W7Ta (Pm-3)

This crystal was derived from W7Mo (Pm-3; itself made from W by substitution) by replacing Mo by Ta.

How was it computed?
The geometry is from PBEsol (our DFT code, 420 eV cutoff) under symmetry constraints. Values from the machine-learned potential PET-OMAD-S and PBE (VASP) follow a separate relaxation.

Computing times, on virtual CPUs of a shared Intel Xeon (Granite Rapids) server
Method | k-points | One run
PBEsol (our DFT code) | 8×8×8 | 57 s on 1 CPU
PBE (VASP) | 8×8×8 | not given
r2SCAN (our DFT code) | 8×8×8 | 43 s on 1 CPU
PET-OMAD-S | n/a | under 1 s on 1 CPU
One run is the wall time to compute the 8-atom cell from scratch, at fixed geometry with those k-points, plus any analysis of its bands, orbitals and charges, which differs between methods.

The resistivity is only the part that phonons cause in a perfect, ordered crystal, by the Boltzmann equation with harmonic phonons and no thermal expansion. In tests, half of 39 compounds measured 1.2 to 2 times PBEsol's, in part from their defects. A third measured more, carbides often several times as much, and a few somewhat less. Spin-orbit coupling is left out, and can matter with Ta or W: in tests with Ta, W, Re, Ir and Pt, leaving it out put the resistivity 4 to 36% low.

Where are the atoms?
data_W7Ta
_symmetry_space_group_name_H-M 'Pm-3'
_symmetry_Int_Tables_number 200
_cell_length_a 5.058
_cell_length_b 5.058
_cell_length_c 5.058
_cell_angle_alpha 90
_cell_angle_beta 90
_cell_angle_gamma 90
loop_
_atom_site_label
_atom_site_fract_x
_atom_site_fract_y
_atom_site_fract_z
Ta1 0.5 0.5 0.5
W1 0 0.5 0.2493
W2 0 0 0

What is known of its stability?
At 0 K, PBEsol finds no imaginary vibration in a supercell of 64 atoms. In PBEsol it is unstable against its elements.

What does the calculation predict?
Method | Formation energy (eV/atom) | Volume per atom (Å³) | Resistivity from phonons at 300 K (mean over directions), in μΩ cm | Bulk modulus (GPa)
PBEsol | 0.104 | 16.18 | 21.8 | 301
PET-OMAD-S | 0.111 | 16.18 | n/a | 286
PBE | 0.099 | 16.67 | n/a | n/a

It has no band gap in PBEsol, and the states at the Fermi level are mainly W d.